Relaxed structures: Cs2RhF4Cl2

Films of Cs2RhF4Cl2 with (100) faces were cut to different thicknesses. Each has the bulk's composition, and bare surfaces. Indices refer to the conventional cell of the ordered crystal (I4/mmm). The in-plane lattice was held at the bulk's, and all atoms relaxed.

Cs2RhF4Cl2 (I4/mmm), spin-polarized, relaxed in r2SCAN+D3(BJ)-ATM:
{"group": "I4/mmm", "cell": {"a": 6.98, "c": 8.325}, "sites": [["Cl", "4e", 0, 0, 0.2809], ["Cs", "4d", 0, 0.5, 0.25], ["F", "8h", 0.1937, 0.1937, 0], ["Rh", "2a", 0, 0, 0]]}

The (100) surface of Cs2RhF4Cl2 (I4/mmm), 3.5 Å film, spin-polarized, relaxed in HSE06:
9
Lattice="7.0879 0 0 0 8.9791 0 0 0 15.7056" pbc="T T F"
F 2.136 4.49 6.571
F 4.952 4.49 6.571
Cl 3.544 2.153 7.853
Cs 0 2.563 7.853
Rh 3.544 4.49 7.853
Cs 0 6.416 7.853
Cl 3.544 6.826 7.853
F 2.136 4.49 9.135
F 4.952 4.49 9.135

The (100) surface of Cs2RhF4Cl2 (I4/mmm), 3.5 Å film, spin-polarized, relaxed in PBEsol:
9
Lattice="6.9199 0 0 0 8.6225 0 0 0 15.7056" pbc="T T F"
F 2.044 4.311 6.562
F 4.876 4.311 6.562
Cl 3.46 1.983 7.853
Cs 0 2.426 7.853
Rh 3.46 4.311 7.853
Cs 0 6.197 7.853
Cl 3.46 6.64 7.853
F 2.044 4.311 9.144
F 4.876 4.311 9.144

The (100) surface of Cs2RhF4Cl2 (I4/mmm), 3.5 Å film, spin-polarized, relaxed in r2SCAN:
9
Lattice="7.0175 0 0 0 8.49 0 0 0 15.7056" pbc="T T F"
F 2.09 4.245 6.563
F 4.928 4.245 6.563
Cl 3.509 1.898 7.853
Cs 0 2.346 7.853
Rh 3.509 4.245 7.853
Cs 0 6.144 7.853
Cl 3.509 6.592 7.853
F 2.09 4.245 9.143
F 4.928 4.245 9.143

The (100) surface of Cs2RhF4Cl2 (I4/mmm), 3.5 Å film, spin-polarized, relaxed in r2SCAN+D3(BJ)-ATM:
9
Lattice="6.9804 0 0 0 8.3223 0 0 0 15.7056" pbc="T T F"
F 2.073 4.161 6.562
F 4.908 4.161 6.562
Cl 3.49 1.815 7.853
Cs 0 2.262 7.853
Rh 3.49 4.161 7.853
Cs 0 6.06 7.853
Cl 3.49 6.507 7.853
F 2.073 4.161 9.144
F 4.908 4.161 9.144

The (100) surface of Cs2RhF4Cl2 (I4/mmm), 6.9 Å film, spin-polarized, relaxed in HSE06:
18
Lattice="7.0879 0 0 0 8.9791 0 0 0 19.1656" pbc="T T F"
F 2.125 4.49 6.602
F 4.962 4.49 6.602
Cl 3.544 2.159 7.806
Rh 3.544 4.49 7.844
Cl 3.544 6.82 7.806
Cs 0 2.408 7.925
Cs 0 6.571 7.925
F 2.217 4.49 9.227
F 4.871 4.49 9.227
F 1.327 0 9.939
F 5.761 0 9.939
Cs 3.544 2.081 11.241
Cs 3.544 6.898 11.241
Rh 0 0 11.322
Cl 0 2.331 11.359
Cl 0 6.648 11.359
F 1.419 0 12.564
F 5.669 0 12.564

The (100) surface of Cs2RhF4Cl2 (I4/mmm), 6.9 Å film, spin-polarized, relaxed in PBEsol:
18
Lattice="6.9199 0 0 0 8.6225 0 0 0 19.1656" pbc="T T F"
F 2.032 4.311 6.61
F 4.888 4.311 6.61
Cl 3.46 1.988 7.817
Cl 3.46 6.634 7.817
Rh 3.46 4.311 7.858
Cs 0 2.29 7.979
Cs 0 6.332 7.979
F 2.127 4.311 9.255
F 4.793 4.311 9.255
F 1.333 0 9.911
F 5.587 0 9.911
Cs 3.46 2.021 11.187
Cs 3.46 6.601 11.187
Rh 0 0 11.307
Cl 0 2.323 11.349
Cl 0 6.299 11.349
F 1.428 0 12.555
F 5.492 0 12.555

The (100) surface of Cs2RhF4Cl2 (I4/mmm), 6.9 Å film, spin-polarized, relaxed in r2SCAN:
18
Lattice="7.0175 0 0 0 8.49 0 0 0 19.1656" pbc="T T F"
F 2.077 4.245 6.583
F 4.94 4.245 6.583
Cl 3.509 1.903 7.789
Rh 3.509 4.245 7.827
Cl 3.509 6.587 7.789
Cs 0 2.229 7.947
Cs 0 6.261 7.947
F 2.175 4.245 9.226
F 4.843 4.245 9.226
F 1.334 0 9.939
F 5.684 0 9.939
Cs 3.509 2.016 11.218
Cs 3.509 6.474 11.218
Rh 0 0 11.339
Cl 0 2.342 11.376
Cl 0 6.148 11.376
F 1.431 0 12.583
F 5.586 0 12.583

The (100) surface of Cs2RhF4Cl2 (I4/mmm), 6.9 Å film, spin-polarized, relaxed in r2SCAN+D3(BJ)-ATM:
18
Lattice="6.9804 0 0 0 8.3223 0 0 0 19.1656" pbc="T T F"
F 2.06 4.161 6.576
F 4.92 4.161 6.576
Cl 3.49 1.82 7.789
Rh 3.49 4.161 7.821
Cl 3.49 6.502 7.789
Cs 0 2.163 7.946
Cs 0 6.16 7.946
F 2.157 4.161 9.221
F 4.824 4.161 9.221
F 1.333 0 9.945
F 5.647 0 9.945
Cs 3.49 1.998 11.219
Cs 3.49 6.324 11.219
Rh 0 0 11.345
Cl 0 2.341 11.377
Cl 0 5.981 11.377
F 1.43 0 12.59
F 5.55 0 12.59

The (100) surface of Cs2RhF4Cl2 (I4/mmm), 10.4 Å film, spin-polarized, relaxed in HSE06:
27
Lattice="7.0879 0 0 0 8.9791 0 0 0 22.6256" pbc="T T F"
F 2.126 4.49 6.553
F 4.961 4.49 6.553
Cl 3.544 2.159 7.777
Rh 3.544 4.49 7.798
Cl 3.544 6.82 7.777
Cs 0 2.417 7.855
Cs 0 6.562 7.855
F 2.207 4.49 9.171
F 4.88 4.49 9.171
F 1.335 0 9.965
F 5.753 0 9.965
Rh 0 0 11.313
Cl 0 2.326 11.313
Cs 3.544 2.266 11.313
Cl 0 6.653 11.313
Cs 3.544 6.713 11.313
F 1.335 0 12.661
F 5.753 0 12.661
F 2.207 4.49 13.454
F 4.88 4.49 13.454
Cl 3.544 2.159 14.848
Cs 0 2.417 14.77
Rh 3.544 4.49 14.827
Cs 0 6.562 14.77
Cl 3.544 6.82 14.848
F 2.126 4.49 16.073
F 4.961 4.49 16.073

The (100) surface of Cs2RhF4Cl2 (I4/mmm), 10.4 Å film, spin-polarized, relaxed in PBEsol:
27
Lattice="6.9199 0 0 0 8.6225 0 0 0 22.6256" pbc="T T F"
F 2.037 4.311 6.601
F 4.883 4.311 6.601
Cl 3.46 1.992 7.834
Cl 3.46 6.631 7.834
Rh 3.46 4.311 7.856
Cs 0 2.285 7.952
Cs 0 6.337 7.952
F 2.116 4.311 9.235
F 4.804 4.311 9.235
F 1.347 0 9.947
F 5.573 0 9.947
Rh 0 0 11.313
Cs 3.46 2.145 11.313
Cl 0 2.319 11.313
Cl 0 6.303 11.313
Cs 3.46 6.478 11.313
F 1.347 0 12.678
F 5.573 0 12.678
F 2.116 4.311 13.391
F 4.804 4.311 13.391
Cs 0 2.285 14.673
Cs 0 6.337 14.673
Cl 3.46 1.992 14.791
Rh 3.46 4.311 14.77
Cl 3.46 6.631 14.791
F 2.037 4.311 16.025
F 4.883 4.311 16.025

The (100) surface of Cs2RhF4Cl2 (I4/mmm), 10.4 Å film, spin-polarized, relaxed in r2SCAN:
27
Lattice="7.0175 0 0 0 8.49 0 0 0 22.6256" pbc="T T F"
F 2.08 4.245 6.563
F 4.938 4.245 6.563
Cl 3.509 1.902 7.795
Rh 3.509 4.245 7.816
Cl 3.509 6.588 7.795
Cs 0 2.237 7.882
Cs 0 6.253 7.882
F 2.163 4.245 9.2
F 4.854 4.245 9.2
F 1.343 0 9.952
F 5.674 0 9.952
Rh 0 0 11.313
Cs 3.509 2.137 11.313
Cl 0 2.339 11.313
Cl 0 6.151 11.313
Cs 3.509 6.353 11.313
F 1.343 0 12.673
F 5.674 0 12.673
F 2.163 4.245 13.425
F 4.854 4.245 13.425
Cs 0 2.237 14.743
Cs 0 6.253 14.743
Cl 3.509 1.902 14.831
Rh 3.509 4.245 14.809
Cl 3.509 6.588 14.831
F 2.08 4.245 16.062
F 4.938 4.245 16.062

The (100) surface of Cs2RhF4Cl2 (I4/mmm), 10.4 Å film, spin-polarized, relaxed in r2SCAN+D3(BJ)-ATM:
27
Lattice="6.9804 0 0 0 8.3223 0 0 0 22.6256" pbc="T T F"
F 2.063 4.161 6.567
F 4.917 4.161 6.567
Cl 3.49 1.82 7.802
Rh 3.49 4.161 7.821
Cl 3.49 6.502 7.802
Cs 0 2.169 7.887
Cs 0 6.153 7.887
F 2.145 4.161 9.204
F 4.835 4.161 9.204
F 1.343 0 9.953
F 5.637 0 9.953
Rh 0 0 11.313
Cs 3.49 2.094 11.313
Cl 0 2.338 11.313
Cl 0 5.984 11.313
Cs 3.49 6.228 11.313
F 1.343 0 12.673
F 5.637 0 12.673
F 2.145 4.161 13.421
F 4.835 4.161 13.421
Cs 0 2.169 14.739
Cs 0 6.153 14.739
Cl 3.49 1.82 14.823
Rh 3.49 4.161 14.805
Cl 3.49 6.502 14.823
F 2.063 4.161 16.059
F 4.917 4.161 16.059

The (100) surface of Cs2RhF4Cl2 (I4/mmm), 13.8 Å film, spin-polarized, relaxed in HSE06:
36
Lattice="7.0879 0 0 0 8.9791 0 0 0 26.0855" pbc="T T F"
F 2.126 4.49 6.511
F 4.962 4.49 6.511
Cl 3.544 2.159 7.732
Cl 3.544 6.82 7.732
Cs 0 2.414 7.825
Rh 3.544 4.49 7.755
Cs 0 6.565 7.825
F 2.209 4.49 9.13
F 4.879 4.49 9.13
F 1.334 0 9.917
F 5.754 0 9.917
Rh 0 0 11.268
Cl 0 2.326 11.28
Cs 3.544 2.257 11.251
Cl 0 6.653 11.28
Cs 3.544 6.722 11.251
F 1.344 0 12.607
F 5.744 0 12.607
F 2.2 4.49 13.479
F 4.888 4.49 13.479
Cs 0 2.233 14.834
Cl 3.544 2.163 14.805
Rh 3.544 4.49 14.818
Cs 0 6.746 14.834
Cl 3.544 6.816 14.805
F 2.21 4.49 16.169
F 4.878 4.49 16.169
F 1.335 0 16.955
F 5.753 0 16.955
Rh 0 0 18.33
Cs 3.544 2.076 18.261
Cs 3.544 6.904 18.261
Cl 0 2.33 18.353
Cl 0 6.649 18.353
F 1.418 0 19.575
F 5.67 0 19.575

The (100) surface of Cs2RhF4Cl2 (I4/mmm), 13.8 Å film, spin-polarized, relaxed in PBEsol:
36
Lattice="6.9199 0 0 0 8.6225 0 0 0 26.0855" pbc="T T F"
F 2.036 4.311 6.596
F 4.883 4.311 6.596
Cl 3.46 1.992 7.828
Rh 3.46 4.311 7.849
Cl 3.46 6.631 7.828
Cs 0 2.285 7.961
Cs 0 6.337 7.961
F 2.117 4.311 9.23
F 4.803 4.311 9.23
F 1.343 0 9.937
F 5.576 0 9.937
Rh 0 0 11.306
Cs 3.46 2.154 11.301
Cl 0 2.318 11.322
Cl 0 6.304 11.322
Cs 3.46 6.469 11.301
F 1.357 0 12.654
F 5.563 0 12.654
F 2.103 4.311 13.431
F 4.817 4.311 13.431
Cl 3.46 1.993 14.763
Cs 0 2.157 14.785
Rh 3.46 4.311 14.78
Cs 0 6.465 14.785
Cl 3.46 6.629 14.763
F 2.116 4.311 16.148
F 4.803 4.311 16.148
F 1.343 0 16.856
F 5.577 0 16.856
Cs 3.46 2.026 18.125
Cs 3.46 6.597 18.125
Rh 0 0 18.236
Cl 0 2.319 18.258
Cl 0 6.303 18.258
F 1.423 0 19.489
F 5.496 0 19.489

The (100) surface of Cs2RhF4Cl2 (I4/mmm), 13.8 Å film, spin-polarized, relaxed in r2SCAN:
36
Lattice="7.0175 0 0 0 8.49 0 0 0 26.0855" pbc="T T F"
F 2.079 4.245 6.532
F 4.939 4.245 6.532
Cl 3.509 1.902 7.757
Rh 3.509 4.245 7.781
Cl 3.509 6.588 7.757
Cs 0 2.236 7.873
Cs 0 6.254 7.873
F 2.165 4.245 9.169
F 4.852 4.245 9.169
F 1.342 0 9.932
F 5.675 0 9.932
Rh 0 0 11.297
Cs 3.509 2.128 11.258
Cl 0 2.34 11.31
Cl 0 6.15 11.31
Cs 3.509 6.362 11.258
F 1.354 0 12.643
F 5.663 0 12.643
F 2.154 4.245 13.442
F 4.863 4.245 13.442
Cl 3.509 1.905 14.776
Cs 0 2.117 14.828
Rh 3.509 4.245 14.788
Cs 0 6.373 14.828
Cl 3.509 6.585 14.776
F 2.167 4.245 16.154
F 4.851 4.245 16.154
F 1.343 0 16.917
F 5.674 0 16.917
Cs 3.509 2.009 18.212
Cs 3.509 6.481 18.212
Rh 0 0 18.304
Cl 0 2.343 18.328
Cl 0 6.147 18.328
F 1.43 0 19.554
F 5.588 0 19.554

The (100) surface of Cs2RhF4Cl2 (I4/mmm), 13.8 Å film, spin-polarized, relaxed in r2SCAN+D3(BJ)-ATM:
36
Lattice="6.9804 0 0 0 8.3223 0 0 0 26.0855" pbc="T T F"
F 2.062 4.161 6.544
F 4.919 4.161 6.544
Cl 3.49 1.82 7.773
Rh 3.49 4.161 7.795
Cl 3.49 6.503 7.773
Cs 0 2.169 7.886
Cs 0 6.153 7.886
F 2.147 4.161 9.182
F 4.834 4.161 9.182
F 1.342 0 9.942
F 5.639 0 9.942
Rh 0 0 11.308
Cs 3.49 2.087 11.266
Cl 0 2.338 11.317
Cl 0 5.984 11.317
Cs 3.49 6.236 11.266
F 1.354 0 12.653
F 5.626 0 12.653
F 2.136 4.161 13.432
F 4.844 4.161 13.432
Cl 3.49 1.823 14.768
Cs 0 2.075 14.819
Rh 3.49 4.161 14.778
Cs 0 6.248 14.819
Cl 3.49 6.499 14.768
F 2.148 4.161 16.144
F 4.832 4.161 16.144
F 1.343 0 16.904
F 5.637 0 16.904
Cs 3.49 1.992 18.2
Cs 3.49 6.33 18.2
Rh 0 0 18.291
Cl 0 2.341 18.312
Cl 0 5.981 18.312
F 1.428 0 19.542
F 5.552 0 19.542
